Relaxed structures: TiIrCo6

One point defect at a time was put into TiIrCo6: Co vacancy (next to 8 Co and 4 Ti); Co vacancy (next to 8 Co and 4 Ir); Co-on-Ir antisite. The perfect cell has 32 atoms. Its lattice was held, and the atoms relaxed.

TiIrCo6 (P4/mmm), spin-polarized, relaxed in r2SCAN (doubtful):
{"group": "P4/mmm", "cell": {"a": 3.582, "c": 7.412}, "sites": [["Co", "1c", 0.5, 0.5, 0], ["Co", "1d", 0.5, 0.5, 0.5], ["Co", "4i", 0, 0.5, 0.255], ["Ir", "1b", 0, 0, 0.5], ["Ti", "1a", 0, 0, 0]]}

A neutral Co vacancy (next to 8 Co and 4 Ti) in TiIrCo6 (P4/mmm), 32-atom cell, spin-polarized, relaxed in r2SCAN (doubtful):
{"group": "I4/mmm", "cell": {"a": 7.164, "c": 14.825}, "sites": [["Co", "2a", 0, 0, 0], ["Co", "4c", 0, 0.5, 0], ["Co", "4d", 0, 0.5, 0.25], ["Co", "4e", 0, 0, 0.2515], ["Co", "16n", 0, 0.2488, 0.1254], ["Co", "16n", 0, 0.2547, 0.371], ["Ir", "8f", 0.25, 0.25, 0.25], ["Ti", "8h", 0.2366, 0.2366, 0.5]]}

A neutral Co vacancy (next to 8 Co and 4 Ti) in TiIrCo6 (P4/mmm), 32-atom cell, spin-polarized, relaxed in PBEsol:
{"group": "I4/mmm", "cell": {"a": 7.046, "c": 14.225}, "sites": [["Co", "2a", 0, 0, 0], ["Co", "4c", 0, 0.5, 0], ["Co", "4d", 0, 0.5, 0.25], ["Co", "4e", 0, 0, 0.2507], ["Co", "16n", 0, 0.249, 0.1254], ["Co", "16n", 0, 0.2534, 0.3712], ["Ir", "8f", 0.25, 0.25, 0.25], ["Ti", "8h", 0.2384, 0.2384, 0.5]]}

A neutral Co vacancy (next to 8 Co and 4 Ir) in TiIrCo6 (P4/mmm), 32-atom cell, spin-polarized, relaxed in r2SCAN (doubtful):
{"group": "I4/mmm", "cell": {"a": 7.164, "c": 14.825}, "sites": [["Co", "2a", 0, 0, 0], ["Co", "4c", 0, 0.5, 0], ["Co", "4d", 0, 0.5, 0.25], ["Co", "4e", 0, 0, 0.2472], ["Co", "16n", 0, 0.2471, 0.3761], ["Co", "16n", 0, 0.2497, 0.1208], ["Ir", "8h", 0.2409, 0.2409, 0.5], ["Ti", "8f", 0.25, 0.25, 0.25]]}

A neutral Co vacancy (next to 8 Co and 4 Ir) in TiIrCo6 (P4/mmm), 32-atom cell, spin-polarized, relaxed in PBEsol:
{"group": "I4/mmm", "cell": {"a": 7.046, "c": 14.225}, "sites": [["Co", "2a", 0, 0, 0], ["Co", "4c", 0, 0.5, 0], ["Co", "4d", 0, 0.5, 0.25], ["Co", "4e", 0, 0, 0.2513], ["Co", "16n", 0, 0.2486, 0.3787], ["Co", "16n", 0, 0.2504, 0.124], ["Ir", "8h", 0.2467, 0.2467, 0.5], ["Ti", "8f", 0.25, 0.25, 0.25]]}

A neutral Co-on-Ir antisite in TiIrCo6 (P4/mmm), 32-atom cell, spin-polarized, relaxed in r2SCAN (doubtful):
{"group": "I4/mmm", "cell": {"a": 7.164, "c": 14.825}, "sites": [["Co", "2a", 0, 0, 0], ["Co", "8f", 0.25, 0.25, 0.25], ["Co", "8h", 0.2462, 0.2462, 0], ["Co", "16n", 0, 0.2454, 0.1204], ["Co", "16n", 0, 0.2506, 0.3778], ["Ir", "2b", 0, 0, 0.5], ["Ir", "4c", 0, 0.5, 0], ["Ti", "4d", 0, 0.5, 0.25], ["Ti", "4e", 0, 0, 0.2498]]}

A neutral Co-on-Ir antisite in TiIrCo6 (P4/mmm), 32-atom cell, spin-polarized, relaxed in PBEsol:
{"group": "I4/mmm", "cell": {"a": 7.046, "c": 14.225}, "sites": [["Co", "2a", 0, 0, 0], ["Co", "8f", 0.25, 0.25, 0.25], ["Co", "8h", 0.2473, 0.2473, 0], ["Co", "16n", 0, 0.2475, 0.1215], ["Co", "16n", 0, 0.2498, 0.3769], ["Ir", "2b", 0, 0, 0.5], ["Ir", "4c", 0, 0.5, 0], ["Ti", "4d", 0, 0.5, 0.25], ["Ti", "4e", 0, 0, 0.2499]]}
